Computed properties of TiRu2RhAl2 (P4mm)

TiRu2RhAl2 was modelled from NbRu2RhAl2 (P4mm; itself made from RuAl by substitution) by replacing Nb by Ti.

Method
VASP relaxed the cell in r2SCAN, with PBE PAW potentials (Al, Ti_sv, Ru_pv, Rh_pv), a 450 eV cutoff, Gaussian smearing of 0.1 eV. A copy was also relaxed with PBEsol (VASP), the machine-learned potential PET-OMat-S and SG4 (VASP).

Computing times, on virtual CPUs of a shared Intel Xeon server
Method | k-points | One run
r2SCAN (VASP) | 12×12×4 | 3 min on 1 CPU
PBEsol (VASP) | 12×12×4 | 77 s on 1 CPU
SG4 (VASP) | 12×12×4 | 92 s on 1 CPU
r2SCAN+rVV10 (VASP) | 12×12×4 | 4 min on 1 CPU
PET-OMat-S | n/a | under 1 s on 1 CPU
One run is the wall time to compute the 6-atom cell from scratch, at fixed geometry with those k-points, plus any analysis of its bands, orbitals and charges, which differs between methods.

SG4 is a GGA for solids, built on the semiclassical atom's expansion to fourth order. The density of states is a broadened average over interpolated bands, and can be 20% or more from the value at the Fermi level itself.

Structure
data_TiRu2RhAl2
_symmetry_space_group_name_H-M 'P4mm'
_symmetry_Int_Tables_number 99
_cell_length_a 3.024
_cell_length_b 3.024
_cell_length_c 8.988
_cell_angle_alpha 90
_cell_angle_beta 90
_cell_angle_gamma 90
loop_
_atom_site_label
_atom_site_fract_x
_atom_site_fract_y
_atom_site_fract_z
Al1 0 0 0.3396
Al2 0 0 0.6577
Ti1 0 0 0.0061
Ru1 0.5 0.5 0.1674
Ru2 0.5 0.5 0.4996
Rh1 0.5 0.5 0.8295

Stability
At 0 K, PET-OMat-S finds no imaginary vibration in a supercell of 24 atoms.

Properties
Property | Method and value
Formation energy (eV/atom) | r2SCAN gives −0.924, PBEsol gives −0.828, PET-OMat-S gives −0.818, SG4 gives −0.816
Volume per atom (Å³) | r2SCAN gives 13.70, PBEsol gives 13.53, PET-OMat-S gives 13.97, SG4 gives 13.53
Bulk modulus (GPa) | PET-OMat-S gives 194
Density of states at E_F (states/eV per atom) | r2SCAN gives 0.31, PBEsol gives 0.34, SG4 gives 0.34

It has no band gap in r2SCAN.